Computed properties of MoRuCoAl9 (R3)

The starting structure is that of MoAl5 (R-3c), with 1/10 of the Al replaced by Co and 1/2 of the Mo replaced by Ru in one ordered arrangement.

How was it computed?
VASP relaxed the cell in PBEsol, with PBE PAW potentials (Al, Co, Mo_sv, Ru_pv), a 450 eV cutoff, Gaussian smearing of 0.1 eV. That geometry also served for r2SCAN (GPAW). A copy was also relaxed with the machine-learned potential PET-OMat-S.

Computing times, on virtual CPUs of a shared Intel Xeon server
Method | k-points | One run
PBEsol (VASP) | 8×8×8 | not given
r2SCAN (GPAW) | 8×8×8 | 35 min on 8 CPUs
PET-OMat-S | n/a | under 1 s on 1 CPU
PBEsol+DMFT (w2dynamics) | 8×8×8 | not given
One run is the wall time to compute the 12-atom cell from scratch, at fixed geometry with those k-points, plus any analysis of its bands, orbitals and charges, which differs between methods. DMFT's k-points and times are for primitive cells, which can have fewer atoms, and one run covers its bands and all the iterations of its loop.

The density of states is a broadened average over interpolated bands, and can be 20% or more from the value at the Fermi level itself. The spins were started parallel, and another order may lie lower.

What does the calculation predict?
Property | Method and value
Formation energy (eV/atom) | PBEsol gives −0.285, PET-OMat-S gives −0.277
Spin moment per atom (μB) | PBEsol gives 0.10, r2SCAN gives 0.12
Volume per atom (Å³) | PBEsol gives 14.39, PET-OMat-S gives 14.70
Bulk modulus (GPa) | PET-OMat-S gives 132
Density of states within 0.4 eV of E_F (states/eV per atom) | PBEsol gives 0.39, r2SCAN gives 0.31

It has no band gap in PBEsol, and the states at the Fermi level are mainly Co d and Ru d. Dynamical mean-field theory (PBEsol+DMFT in w2dynamics; U = 7.3 eV and J = 0.88 eV on Co d; U = 3.2 eV and J = 0.53 eV on Mo d; U = 4.7 eV and J = 0.62 eV on Ru d) describes the paramagnet at 600 K. Such results depend on U and J. The paramagnet is a metal whose quasiparticles are damped, so its mass enhancement is rough. It has a mass enhancement of 2.1 and unscreened d moments of up to 0.7 μB.

What is known of its stability?
At 0 K, PET-OMat-S finds no imaginary vibration in a supercell of 48 atoms.

Where are the atoms?
data_MoRuCoAl9
_symmetry_space_group_name_H-M 'R3'
_symmetry_Int_Tables_number 146
_cell_length_a 4.855
_cell_length_b 4.855
_cell_length_c 25.379
_cell_angle_alpha 90
_cell_angle_beta 90
_cell_angle_gamma 120
loop_
_atom_site_label
_atom_site_fract_x
_atom_site_fract_y
_atom_site_fract_z
Al1 0.0137 0.6519 0.2542
Al2 0.335 0.0049 0.0791
Al3 0 0 0.8323
Al4 0 0 0.3306
Al5 0 0 0.1693
Co1 0 0 0.6703
Mo1 0 0 0.4987
Ru1 0 0 0.9989